Relaxed structures: LaSi2TaO8

In LaSi2TaO8, one Si atom in 6 (site 2 of 2) was replaced by Ge or In. All runs used one cell of 36 atoms, in which the atoms and the lattice relaxed.

Ge substituting for Si (site 2 of 2) in LaSi2TaO8 (I-4m2), 1 in 6, relaxed in PBE (VASP):
{"group": "I-4m2", "cell": {"a": 6.948, "c": 18.218}, "sites": [["Ge", "2a", 0, 0, 0], ["La", "2b", 0, 0, 0.5], ["La", "4e", 0, 0, 0.1687], ["O", "8i", 0, 0.1968, 0.7192], ["O", "8i", 0, 0.1969, 0.3862], ["O", "8i", 0, 0.2075, 0.0574], ["O", "8i", 0, 0.3335, 0.5196], ["O", "8i", 0, 0.3338, 0.1863], ["O", "8i", 0, 0.3338, 0.8518], ["Si", "2c", 0, 0.5, 0.25], ["Si", "4e", 0, 0, 0.3338], ["Si", "4f", 0, 0.5, 0.5836], ["Ta", "2d", 0, 0.5, 0.75], ["Ta", "4f", 0, 0.5, 0.0847]]}

In substituting for Si (site 2 of 2) in LaSi2TaO8 (I-4m2), 1 in 6, spin-polarized, relaxed in PBE (VASP):
{"group": "I-4m2", "cell": {"a": 6.846, "c": 19.902}, "sites": [["In", "2a", 0, 0, 0], ["La", "2b", 0, 0, 0.5], ["La", "4e", 0, 0, 0.1707], ["O", "8i", 0, 0.1916, 0.7212], ["O", "8i", 0, 0.1999, 0.3802], ["O", "8i", 0, 0.2463, 0.0638], ["O", "8i", 0, 0.3133, 0.5496], ["O", "8i", 0, 0.3285, 0.1944], ["O", "8i", 0, 0.3322, 0.8406], ["Si", "2c", 0, 0.5, 0.25], ["Si", "4e", 0, 0, 0.3311], ["Si", "4f", 0, 0.5, 0.5991], ["Ta", "2d", 0, 0.5, 0.75], ["Ta", "4f", 0, 0.5, 0.1069]]}
